Relaxed structures: RuAl2

The crystal structure of RuAl2 was changed from I4/mmm to Cmcm, Fddd or Pnma. The composition was held, and the atoms and the lattice relaxed within each structure's symmetry.

RuAl2 (Cmcm), relaxed in LDA (Quantum ESPRESSO):
{"group": "Cmcm", "cell": {"a": 3.125, "b": 12.577, "c": 4.093}, "sites": [["Al", "4c", 0, 0.2436, 0.25], ["Al", "4c", 0, 0.4338, 0.75], ["Ru", "4c", 0, 0.098, 0.75]]}

RuAl2 (Pnma), relaxed in LDA (Quantum ESPRESSO):
{"group": "Pnma", "cell": {"a": 5.001, "b": 4.095, "c": 7.909}, "sites": [["Al", "4c", 0.1169, 0.25, 0.2008], ["Al", "4c", 0.1522, 0.25, 0.5471], ["Ru", "4c", 0.1527, 0.25, 0.8728]]}
